Relaxed structures: NbW2S4Se2

In NbW2S4Se2, one S atom in 12 (site 3 of 4) was replaced by Br or I. All runs used one cell of 27 atoms, in which the atoms and the lattice relaxed.

NbW2S4Se2 (Cm), relaxed in r2SCAN+D3(BJ):
{"group": "Cm", "cell": {"a": 12.466, "b": 3.274, "c": 9.796, "beta": 120.68}, "sites": [["Nb", "2a", 0.4963, 0.5, 0.0002], ["S", "2a", 0.1689, 0.5, 0.5827], ["S", "2a", 0.2207, 0, 0.2008], ["S", "2a", 0.3292, 0, 0.9093], ["S", "2a", 0.4999, 0.5, 0.2548], ["Se", "2a", 0.0661, 0.5, 0.8582], ["Se", "2a", 0.3973, 0.5, 0.5245], ["W", "2a", 0.1643, 0.5, 0.3352], ["W", "2a", 0.332, 0, 0.6656]]}

Br substituting for S (site 3 of 4) in NbW2S4Se2 (Cm), 1 in 12, relaxed in r2SCAN+D3(BJ):
27
Lattice="6.3198 -4.915 0.0378 6.3198 4.915 0.0378 -5.1549 0 8.4012" pbc="T T T"
Nb 0.034 0 0.017
S 7.981 -3.259 0.791
S 7.989 0 0.817
S 7.981 3.259 0.791
Se 4.76 -3.269 1.224
Se 4.755 0 1.218
Se 4.76 3.269 1.224
W 6.708 -3.234 2.83
W 6.708 3.234 2.83
W 6.706 0 2.858
Br 2.221 0 3.51
S 8.327 -1.618 3.573
S 8.327 1.618 3.573
Se 5.184 -1.645 4.037
Se -1.069 0 3.99
Se 5.184 1.645 4.037
W 0.804 -3.27 5.615
W 0.804 3.27 5.615
W 0.817 0 5.671
S 2.459 -1.65 6.326
S 8.76 0 6.341
S 2.459 1.65 6.326
S -0.591 -1.631 6.738
S -0.591 1.631 6.738
S 5.745 0 6.77
Nb 1.191 -1.624 8.433
Nb 1.191 1.624 8.433

Br substituting for S (site 3 of 4) in NbW2S4Se2 (Cm), 1 in 12, relaxed in PBE+D3(BJ):
27
Lattice="6.1765 -4.8853 0.0516 6.1765 4.8853 0.0516 -5.0192 0 8.336" pbc="T T T"
Nb 0.032 0 0.009
S 1.679 -1.642 0.742
S 1.679 1.642 0.742
S 7.861 0 0.815
Se 4.598 -3.251 1.229
Se 4.6 0 1.218
Se 4.598 3.251 1.229
W 6.563 -3.217 2.824
W 6.566 0 2.849
W 6.563 3.217 2.824
Br 2.215 0 3.486
S 8.199 -1.609 3.563
S 8.199 1.609 3.563
Se 5.025 -1.637 4.033
Se -1.101 0 3.967
Se 5.025 1.637 4.033
W 0.802 -3.25 5.587
W 0.807 0 5.634
W 0.802 3.25 5.587
S -3.722 0 6.218
S 2.468 -1.637 6.289
S 2.468 1.637 6.289
S -0.611 -1.622 6.705
S -0.611 1.622 6.705
S 5.579 0 6.75
Nb 1.186 -1.62 8.383
Nb 1.186 1.62 8.383

I substituting for S (site 3 of 4) in NbW2S4Se2 (Cm), 1 in 12, relaxed in r2SCAN+D3(BJ):
27
Lattice="6.42 -4.9329 0.0265 6.42 4.9329 0.0265 -5.2517 0 8.4435" pbc="T T T"
Nb 0.024 0 0.014
S 8.069 -3.261 0.766
S 8.071 0 0.812
S 8.069 3.261 0.766
Se 4.848 -3.285 1.216
Se 4.845 0 1.201
Se 4.848 3.285 1.216
W 6.809 -3.228 2.816
W 6.809 3.228 2.816
W 6.788 0 2.858
I 2.381 0 3.501
S 8.419 -1.604 3.576
S 8.419 1.604 3.576
Se -1.043 0 4
Se 5.288 -1.659 4.051
Se 5.288 1.659 4.051
W 0.804 -3.288 5.641
W 0.804 3.288 5.641
W 0.82 0 5.716
S 2.456 -1.667 6.368
S 8.859 0 6.355
S 2.456 1.667 6.368
S -0.595 -1.645 6.76
S 5.844 0 6.783
S -0.595 1.645 6.76
Nb 1.178 -1.632 8.466
Nb 1.178 1.632 8.466

I substituting for S (site 3 of 4) in NbW2S4Se2 (Cm), 1 in 12, relaxed in PBE+D3(BJ):
27
Lattice="6.2648 -4.9022 0.0439 6.2648 4.9022 0.0439 -5.1016 0 8.3734" pbc="T T T"
Nb 0.022 0 0.007
S 7.935 -3.247 0.772
S 7.933 0 0.813
S 7.935 3.247 0.772
Se 4.673 -3.267 1.222
Se 4.683 0 1.202
Se 4.673 3.267 1.222
W 6.65 -3.21 2.812
W 6.65 3.21 2.812
W 6.638 0 2.853
I 2.368 0 3.477
S 8.282 -1.597 3.568
S 8.282 1.597 3.568
Se -1.078 0 3.978
Se 5.119 -1.651 4.052
Se 5.119 1.651 4.052
W 0.806 -3.267 5.612
W 0.806 3.267 5.612
W 0.808 0 5.68
S 2.468 -1.652 6.328
S -3.807 0 6.251
S 2.468 1.652 6.328
S -0.614 -1.637 6.728
S -0.614 1.637 6.728
S 5.669 0 6.766
Nb 1.178 -1.629 8.413
Nb 1.178 1.629 8.413
